Relaxed structures: TiNiZnIn

Films of TiNiZnIn with (110) faces were cut to different thicknesses. Each has the bulk's composition, and bare surfaces. The in-plane lattice was held at the bulk's, and all atoms relaxed.

TiNiZnIn (F-43m), relaxed in WC (SIESTA):
{"group": "F-43m", "cell": {"a": 6.19}, "sites": [["In", "4b", 0, 0, 0.5], ["Ni", "4c", 0.25, 0.25, 0.25], ["Ti", "4a", 0, 0, 0], ["Zn", "4d", 0.25, 0.25, 0.75]]}

The (110) surface of TiNiZnIn (F-43m), 4.4 Å film, relaxed in r2SCAN (VASP):
8
Lattice="6.2221 0 0 0 4.3997 0 0 0 15.1863" pbc="T T F"
Zn 1.859 0 6.031
In 6.116 2.2 6.258
Ni 4.431 0 6.625
Ti 3.149 2.2 6.974
Ti 0.038 0 8.212
Ni 1.32 2.2 8.561
In 3.005 0 8.929
Zn 4.97 2.2 9.155

The (110) surface of TiNiZnIn (F-43m), 4.4 Å film, relaxed in PBEsol (Quantum ESPRESSO):
8
Lattice="6.1774 0 0 0 4.3681 0 0 0 15.1863" pbc="T T F"
Zn 1.852 0 6.04
In 6.064 2.184 6.263
Ni 4.394 0 6.632
Ti 3.134 2.184 6.99
Ti 0.045 0 8.197
Ni 1.305 2.184 8.555
In 2.975 0 8.923
Zn 4.941 2.184 9.146

The (110) surface of TiNiZnIn (F-43m), 4.4 Å film, relaxed in WC (SIESTA):
8
Lattice="6.1905 0 0 0 4.3773 0 0 0 15.1863" pbc="T T F"
Zn 1.866 0 6.075
In 6.067 2.189 6.227
Ni 4.397 0 6.664
Ti 3.147 2.189 6.996
Ti 0.051 0 8.19
Ni 1.302 2.189 8.522
In 2.972 0 8.959
Zn 4.961 2.189 9.111

The (110) surface of TiNiZnIn (F-43m), 6.6 Å film, relaxed in r2SCAN (VASP):
12
Lattice="6.2221 0 0 0 4.3997 0 0 0 17.3725" pbc="T T F"
Zn 1.628 0 6.08
In 6.214 2.2 6.274
Ti 3.098 2.2 6.716
Ni 4.635 0 6.79
Ti 0.032 0 8.686
In 2.929 0 8.686
Ni 1.453 2.2 8.686
Zn 4.88 2.2 8.686
Ni 4.635 0 10.583
Ti 3.098 2.2 10.656
In 6.214 2.2 11.099
Zn 1.628 0 11.292

The (110) surface of TiNiZnIn (F-43m), 6.6 Å film, relaxed in PBEsol (Quantum ESPRESSO):
12
Lattice="6.1774 0 0 0 4.3681 0 0 0 17.3725" pbc="T T F"
Zn 1.634 0 6.095
In 6.168 2.184 6.284
Ti 3.085 2.184 6.739
Ni 4.587 0 6.796
Ti 0.025 0 8.686
In 2.898 0 8.686
Ni 1.433 2.184 8.686
Zn 4.848 2.184 8.686
Ni 4.587 0 10.576
Ti 3.085 2.184 10.634
In 6.168 2.184 11.088
Zn 1.634 0 11.278

The (110) surface of TiNiZnIn (F-43m), 6.6 Å film, relaxed in WC (SIESTA):
12
Lattice="6.1905 0 0 0 4.3773 0 0 0 17.3725" pbc="T T F"
Zn 1.639 0 6.123
In 6.173 2.189 6.252
Ti 3.095 2.189 6.744
Ni 4.602 0 6.798
Ti 0.02 0 8.686
In 2.903 0 8.686
Ni 1.427 2.189 8.686
Zn 4.87 2.189 8.686
Ni 4.602 0 10.575
Ti 3.095 2.189 10.628
In 6.173 2.189 11.12
Zn 1.639 0 11.25

The (110) surface of TiNiZnIn (F-43m), 8.7 Å film, relaxed in r2SCAN (VASP):
16
Lattice="6.2221 0 0 0 4.3997 0 0 0 19.5588" pbc="T T F"
Zn 1.651 0 6.019
In 0.008 2.2 6.237
Ti 3.054 2.2 6.64
Ni 4.637 0 6.788
Ti 0.053 0 8.61
Ni 1.492 2.2 8.638
Zn 4.752 2.2 8.573
In 3.018 0 8.736
In 6.129 2.2 10.823
Ni 4.603 0 10.921
Ti 3.164 2.2 10.949
Zn 1.641 0 10.986
Ni 1.526 2.2 12.771
Ti 6.165 0 12.919
In 3.119 0 13.321
Zn 4.762 2.2 13.54

The (110) surface of TiNiZnIn (F-43m), 8.7 Å film, relaxed in PBEsol (Quantum ESPRESSO):
16
Lattice="6.1774 0 0 0 4.3681 0 0 0 19.5588" pbc="T T F"
Zn 1.648 0 6.041
In 0.008 2.184 6.247
Ti 3.034 2.184 6.664
Ni 4.594 0 6.804
Ti 0.055 0 8.62
Ni 1.475 2.184 8.631
Zn 4.725 2.184 8.568
In 2.993 0 8.749
In 6.082 2.184 10.81
Ni 4.563 0 10.928
Ti 3.143 2.184 10.939
Zn 1.636 0 10.991
Ni 1.505 2.184 12.755
Ti 6.123 0 12.895
In 3.097 0 13.312
Zn 4.737 2.184 13.518

The (110) surface of TiNiZnIn (F-43m), 8.7 Å film, relaxed in WC (SIESTA) (doubtful: this method may have relaxed the cell to another structure than the given one):
16
Lattice="6.1905 0 0 0 4.3773 0 0 0 19.5588" pbc="T T F"
In 6.165 2.189 6.106
Zn 1.628 0 6.238
Ti 3.051 2.189 6.633
Ni 4.609 0 6.822
Ni 1.452 2.189 8.532
Zn 4.787 2.189 8.469
Ti 0.057 0 8.658
In 3.013 0 8.791
In 6.108 2.189 10.768
Ti 3.152 2.189 10.901
Ni 4.547 0 11.027
Zn 1.692 0 11.09
Ni 1.514 2.189 12.737
Ti 6.147 0 12.926
Zn 4.723 2.189 13.321
In 3.069 0 13.453
